Relaxed structures: ScCuO2

The amount of In in ScCuO2 was varied, by putting it in place of one Sc atom in cells of 28 and 16 atoms. In each cell the atoms and the lattice relaxed.

In substituting for Sc in ScCuO2 (R-3m), 14.3% In, relaxed in HSE06 (our DFT code):
{"group": "R-3", "cell": {"a": 8.562, "c": 17.107}, "sites": [["Cu", "3a", 0, 0, 0], ["Cu", "18f", 0.0484, 0.241, 0.6676], ["In", "3b", 0, 0, 0.5], ["O", "6c", 0, 0, 0.1074], ["O", "18f", 0.0471, 0.2376, 0.7746], ["O", "18f", 0.0489, 0.2438, 0.5605], ["Sc", "18f", 0.0463, 0.2365, 0.1666]]}

In substituting for Sc in ScCuO2 (R-3m), 14.3% In, relaxed in PBEsol (our DFT code):
{"group": "R-3", "cell": {"a": 8.515, "c": 16.991}, "sites": [["Cu", "3a", 0, 0, 0], ["Cu", "18f", 0.0497, 0.2436, 0.6677], ["In", "3b", 0, 0, 0.5], ["O", "6c", 0, 0, 0.107], ["O", "18f", 0.047, 0.2377, 0.7743], ["O", "18f", 0.0492, 0.245, 0.5611], ["Sc", "18f", 0.046, 0.2362, 0.1667]]}

In substituting for Sc in ScCuO2 (R-3m), 14.3% In, relaxed in r2SCAN (our DFT code):
{"group": "R-3", "cell": {"a": 8.545, "c": 17.082}, "sites": [["Cu", "3a", 0, 0, 0], ["Cu", "18f", 0.0491, 0.2424, 0.6676], ["In", "3b", 0, 0, 0.5], ["O", "6c", 0, 0, 0.107], ["O", "18f", 0.0471, 0.2378, 0.7742], ["O", "18f", 0.049, 0.244, 0.5609], ["Sc", "18f", 0.0462, 0.2364, 0.1667]]}

In substituting for Sc in ScCuO2 (R-3m), 14.3% In, relaxed in BEEF-vdW (VASP):
{"group": "R-3", "cell": {"a": 8.662, "c": 17.398}, "sites": [["Cu", "3a", 0, 0, 0], ["Cu", "18f", 0.0486, 0.2418, 0.6676], ["In", "3b", 0, 0, 0.5], ["O", "6c", 0, 0, 0.1075], ["O", "18f", 0.047, 0.2376, 0.7747], ["O", "18f", 0.0491, 0.2452, 0.5605], ["Sc", "18f", 0.0459, 0.2361, 0.1667]]}

In substituting for Sc in ScCuO2 (R-3m), 25% In, relaxed in HSE06 (our DFT code):
{"group": "R-3m", "cell": {"a": 6.494, "c": 17.143}, "sites": [["Cu", "3b", 0, 0, 0.5], ["Cu", "9d", 0, 0.5, 0.5], ["In", "3a", 0, 0, 0], ["O", "6c", 0, 0, 0.3925], ["O", "18h", 0.0072, 0.5036, 0.3933], ["Sc", "9e", 0, 0.5, 0]]}

In substituting for Sc in ScCuO2 (R-3m), 25% In, relaxed in PBEsol (our DFT code):
{"group": "R-3m", "cell": {"a": 6.463, "c": 17.03}, "sites": [["Cu", "3a", 0, 0, 0], ["Cu", "9e", 0, 0.5, 0], ["In", "3b", 0, 0, 0.5], ["O", "6c", 0, 0, 0.1071], ["O", "18h", 0.0085, 0.5043, 0.8938], ["Sc", "9d", 0, 0.5, 0.5]]}

In substituting for Sc in ScCuO2 (R-3m), 25% In, relaxed in r2SCAN (our DFT code):
{"group": "R-3m", "cell": {"a": 6.482, "c": 17.117}, "sites": [["Cu", "3b", 0, 0, 0.5], ["Cu", "9d", 0, 0.5, 0.5], ["In", "3a", 0, 0, 0], ["O", "6c", 0, 0, 0.393], ["O", "18h", 0.0073, 0.5036, 0.3937], ["Sc", "9e", 0, 0.5, 0]]}

In substituting for Sc in ScCuO2 (R-3m), 25% In, relaxed in BEEF-vdW (VASP):
{"group": "R-3m", "cell": {"a": 6.576, "c": 17.433}, "sites": [["Cu", "3a", 0, 0, 0], ["Cu", "9e", 0, 0.5, 0], ["In", "3b", 0, 0, 0.5], ["O", "6c", 0, 0, 0.1076], ["O", "18h", 0.0088, 0.5044, 0.8932], ["Sc", "9d", 0, 0.5, 0.5]]}
